Computed properties of LiZnAlF6 (P312)

This crystal was built from LiCaAlF6 (P-31c) by rearranging the Li and Al atoms into a pattern of space group P312, then replacing Ca by Zn.

Method
The geometry is from PBEsol (VASP, 520 eV cutoff) under symmetry constraints. Single-point runs followed with G0W0@PBEsol (VASP). Values from the machine-learned potential PET-MAD-S 1.6 follow a separate relaxation.

Computing times, on virtual CPUs of a shared server
Method | k-points | One run
PBEsol (VASP) | 6×6×5 | not given
r2SCAN+D3(BJ) (GPAW) | 6×6×5 | 4.9 min on 2 CPUs
HSE06@PBE (GPAW) | 3×3×3 | 78 s on 2 CPUs
G0W0@PBEsol (VASP) | 3×3×2 | not given
PET-MAD-S 1.6 | n/a | under 1 s on 1 CPU
One run is the wall time to compute the 9-atom cell from scratch, at fixed geometry with those k-points, plus any analysis of its bands, orbitals and charges, which differs between methods.

The G0W0@PBEsol gap is rough, as its k-mesh is coarse.

Properties
Band gap (eV): PBEsol gives 5.64, G0W0@PBEsol gives 10.01
Formation energy (eV/atom): PBEsol gives −3.021, PET-MAD-S 1.6 gives −3.314
Volume per atom (Å³): PBEsol gives 10.06, PET-MAD-S 1.6 gives 9.92
Mean static permittivity: PBEsol gives 6.8
Bulk modulus (GPa): PBEsol gives 97, PET-MAD-S 1.6 gives 98
Harmonic-mean electron mass (m_e): PBEsol gives 0.568

In PBEsol the gap is indirect; the valence edge is mainly F p and Zn d; the conduction edge is mainly Zn s and F s.

Stability
At 0 K, PBEsol finds no imaginary vibration at the zone centre.

Structure
The crystal is trigonal (P312). Its primitive cell in POSCAR format:
LiZnAlF6
1.0
4.8692 0 0
-2.4346 4.2169 0
0 0 4.4088
Li Al F Zn
1 1 6 1
Direct
0.3333 0.6667 0.5
0.6667 0.3333 0.5
0.9758 0.333 0.2686
0.3572 0.0242 0.2686
0.667 0.6428 0.2686
0.3572 0.333 0.7314
0.9758 0.6428 0.7314
0.667 0.0242 0.7314
0 0 0

Li has 6 F at 1.97 Å; Al has 6 F at 1.82 Å; Zn has 6 F at 2.06 Å.